Relaxed structures: NbN

In NbN, one Nb atom in 18 was replaced by Li, Cr or Fe. All runs used one cell of 36 atoms, in which the atoms and the lattice relaxed.

NbN (P-6m2), relaxed in HSE12s:
{"group": "P-6m2", "cell": {"a": 2.928, "c": 2.851}, "sites": [["N", "1f", "2/3", "1/3", 0.5], ["Nb", "1a", 0, 0, 0]]}

Li substituting for Nb in NbN (P-6m2), 1 in 18, relaxed in r2SCAN:
{"group": "R3m", "cell": {"a": 8.866, "c": 17.092}, "sites": [["Li", "3a", 0, 0, 0.9993], ["N", "9b", 0.2176, 0.4353, 0.7513], ["N", "9b", 0.2179, 0.4358, 0.582], ["N", "9b", 0.2215, 0.443, 0.2515], ["N", "9b", 0.2215, 0.1108, 0.2494], ["N", "9b", 0.2216, 0.4431, 0.4167], ["N", "9b", 0.2221, 0.1111, 0.4159], ["Nb", "3a", 0, 0, 0.1607], ["Nb", "3a", 0, 0, 0.3321], ["Nb", "3a", 0, 0, 0.5003], ["Nb", "3a", 0, 0, 0.668], ["Nb", "3a", 0, 0, 0.8385], ["Nb", "18c", 0.0012, 0.3337, 0.5], ["Nb", "18c", 0.0024, 0.334, 0.6667]]}

Li substituting for Nb in NbN (P-6m2), 1 in 18, relaxed in PBEsol:
{"group": "R3m", "cell": {"a": 8.81, "c": 16.985}, "sites": [["Li", "3a", 0, 0, 0.9993], ["N", "9b", 0.2174, 0.4349, 0.7514], ["N", "9b", 0.2178, 0.4356, 0.5819], ["N", "9b", 0.2213, 0.1107, 0.2494], ["N", "9b", 0.2216, 0.4433, 0.2514], ["N", "9b", 0.2217, 0.4433, 0.4168], ["N", "9b", 0.2219, 0.111, 0.416], ["Nb", "3a", 0, 0, 0.1608], ["Nb", "3a", 0, 0, 0.3321], ["Nb", "3a", 0, 0, 0.5004], ["Nb", "3a", 0, 0, 0.6679], ["Nb", "3a", 0, 0, 0.8383], ["Nb", "18c", 0.0012, 0.3336, 0.5001], ["Nb", "18c", 0.0025, 0.3343, 0.6667]]}

Li substituting for Nb in NbN (P-6m2), 1 in 18, relaxed in HSE06:
{"group": "R3m", "cell": {"a": 8.812, "c": 16.985}, "sites": [["Li", "3a", 0, 0, 0.9994], ["N", "9b", 0.2173, 0.4347, 0.7513], ["N", "9b", 0.2176, 0.4352, 0.5819], ["N", "9b", 0.2213, 0.1106, 0.2494], ["N", "9b", 0.2214, 0.4428, 0.2516], ["N", "9b", 0.2215, 0.443, 0.4167], ["N", "9b", 0.222, 0.111, 0.4159], ["Nb", "3a", 0, 0, 0.1606], ["Nb", "3a", 0, 0, 0.3321], ["Nb", "3a", 0, 0, 0.5004], ["Nb", "3a", 0, 0, 0.668], ["Nb", "3a", 0, 0, 0.8385], ["Nb", "18c", 0.0011, 0.3337, 0.5], ["Nb", "18c", 0.0026, 0.334, 0.6667]]}

Cr substituting for Nb in NbN (P-6m2), 1 in 18, relaxed in r2SCAN:
{"group": "R3m", "cell": {"a": 8.825, "c": 17.162}, "sites": [["Cr", "3a", 0, 0, 0], ["N", "9b", 0.2192, 0.1096, 0.9185], ["N", "9b", 0.2195, 0.1097, 0.0813], ["N", "9b", 0.2217, 0.4433, 0.2508], ["N", "9b", 0.2217, 0.1109, 0.2497], ["N", "9b", 0.2221, 0.4441, 0.0831], ["N", "9b", 0.2221, 0.4442, 0.4167], ["Nb", "3a", 0, 0, 0.1644], ["Nb", "3a", 0, 0, 0.3329], ["Nb", "3a", 0, 0, 0.5002], ["Nb", "3a", 0, 0, 0.6671], ["Nb", "3a", 0, 0, 0.8353], ["Nb", "18c", 0.0004, 0.3336, 0.8333], ["Nb", "18c", 0.0029, 0.3356, 0.6666]]}

Cr substituting for Nb in NbN (P-6m2), 1 in 18, relaxed in PBEsol:
{"group": "R3m", "cell": {"a": 8.771, "c": 17.048}, "sites": [["Cr", "3a", 0, 0, 0.0001], ["N", "9b", 0.2186, 0.1093, 0.9185], ["N", "9b", 0.2187, 0.1093, 0.0813], ["N", "9b", 0.2216, 0.1108, 0.2496], ["N", "9b", 0.2217, 0.4433, 0.2507], ["N", "9b", 0.2221, 0.4442, "5/12"], ["N", "9b", 0.2222, 0.4443, 0.0832], ["Nb", "3a", 0, 0, 0.1647], ["Nb", "3a", 0, 0, 0.333], ["Nb", "3a", 0, 0, 0.5003], ["Nb", "3a", 0, 0, 0.6671], ["Nb", "3a", 0, 0, 0.8351], ["Nb", "18c", 0.0004, 0.3336, 0.8333], ["Nb", "18c", 0.0027, 0.3357, 0.6666]]}

Cr substituting for Nb in NbN (P-6m2), 1 in 18, relaxed in HSE06:
{"group": "R3m", "cell": {"a": 8.769, "c": 17.052}, "sites": [["Cr", "3a", 0, 0, 0], ["N", "9b", 0.2204, 0.1102, 0.9183], ["N", "9b", 0.2206, 0.1103, 0.0816], ["N", "9b", 0.2216, 0.4433, 0.2508], ["N", "9b", 0.2218, 0.1109, 0.2497], ["N", "9b", 0.222, 0.444, 0.083], ["N", "9b", 0.2221, 0.4442, 0.4167], ["Nb", "3a", 0, 0, 0.1641], ["Nb", "3a", 0, 0, 0.3329], ["Nb", "3a", 0, 0, 0.5003], ["Nb", "3a", 0, 0, 0.6672], ["Nb", "3a", 0, 0, 0.8356], ["Nb", "18c", 0.0002, 0.3335, 0.8333], ["Nb", "18c", 0.0032, 0.3356, 0.6666]]}

Fe substituting for Nb in NbN (P-6m2), 1 in 18, spin-polarized, relaxed in r2SCAN:
{"group": "R3m", "cell": {"a": 8.848, "c": 17.162}, "sites": [["Fe", "3a", 0, 0, 0.9999], ["N", "9b", 0.2192, 0.4385, 0.7508], ["N", "9b", 0.2193, 0.4385, 0.5823], ["N", "9b", 0.2217, 0.4434, 0.2512], ["N", "9b", 0.2218, 0.1109, 0.2497], ["N", "9b", 0.2219, 0.4439, 0.4166], ["N", "9b", 0.2221, 0.4442, 0.0828], ["Nb", "3a", 0, 0, 0.1629], ["Nb", "3a", 0, 0, 0.3326], ["Nb", "3a", 0, 0, 0.5003], ["Nb", "3a", 0, 0, 0.6674], ["Nb", "3a", 0, 0, 0.8367], ["Nb", "18c", 0.0006, 0.3334, 0.5], ["Nb", "18c", 0.0029, 0.3349, 0.6667]]}

Fe substituting for Nb in NbN (P-6m2), 1 in 18, spin-polarized, relaxed in PBEsol:
{"group": "R3m", "cell": {"a": 8.789, "c": 17.044}, "sites": [["Fe", "3a", 0, 0, 0.9998], ["N", "9b", 0.2195, 0.4389, 0.7507], ["N", "9b", 0.2195, 0.439, 0.5824], ["N", "9b", 0.2216, 0.4433, 0.2512], ["N", "9b", 0.2217, 0.1108, 0.2496], ["N", "9b", 0.222, 0.4439, 0.4166], ["N", "9b", 0.2221, 0.4443, 0.0829], ["Nb", "3a", 0, 0, 0.1628], ["Nb", "3a", 0, 0, 0.3326], ["Nb", "3a", 0, 0, 0.5003], ["Nb", "3a", 0, 0, 0.6674], ["Nb", "3a", 0, 0, 0.8367], ["Nb", "18c", 0.0005, 0.3334, 0.5], ["Nb", "18c", 0.0034, 0.3356, 0.6667]]}

Fe substituting for Nb in NbN (P-6m2), 1 in 18, spin-polarized, relaxed in HSE12s:
{"group": "R3m", "cell": {"a": 8.781, "c": 17.013}, "sites": [["Fe", "3a", 0, 0, 0.9999], ["N", "9b", 0.2191, 0.4382, 0.5822], ["N", "9b", 0.2191, 0.4382, 0.7509], ["N", "9b", 0.2216, 0.1108, 0.2497], ["N", "9b", 0.2217, 0.4434, 0.2511], ["N", "9b", 0.2219, 0.4439, 0.4165], ["N", "9b", 0.2222, 0.4444, 0.0828], ["Nb", "3a", 0, 0, 0.1632], ["Nb", "3a", 0, 0, 0.3327], ["Nb", "3a", 0, 0, 0.5003], ["Nb", "3a", 0, 0, 0.6674], ["Nb", "3a", 0, 0, 0.8364], ["Nb", "18c", 0.0006, 0.3334, 0.5], ["Nb", "18c", 0.0022, 0.3344, 0.6667]]}

Fe substituting for Nb in NbN (P-6m2), 1 in 18, spin-polarized, relaxed in HSE06:
{"group": "R3m", "cell": {"a": 8.797, "c": 17.057}, "sites": [["Fe", "3a", 0, 0, 0.9999], ["N", "9b", 0.219, 0.4379, 0.5822], ["N", "9b", 0.219, 0.4379, 0.751], ["N", "9b", 0.2216, 0.1108, 0.2497], ["N", "9b", 0.2217, 0.4434, 0.2512], ["N", "9b", 0.2219, 0.4439, 0.4165], ["N", "9b", 0.2222, 0.4443, 0.0828], ["Nb", "3a", 0, 0, 0.163], ["Nb", "3a", 0, 0, 0.3326], ["Nb", "3a", 0, 0, 0.5003], ["Nb", "3a", 0, 0, 0.6674], ["Nb", "3a", 0, 0, 0.8366], ["Nb", "18c", 0.0006, 0.3334, 0.5], ["Nb", "18c", 0.0027, 0.3347, 0.6667]]}
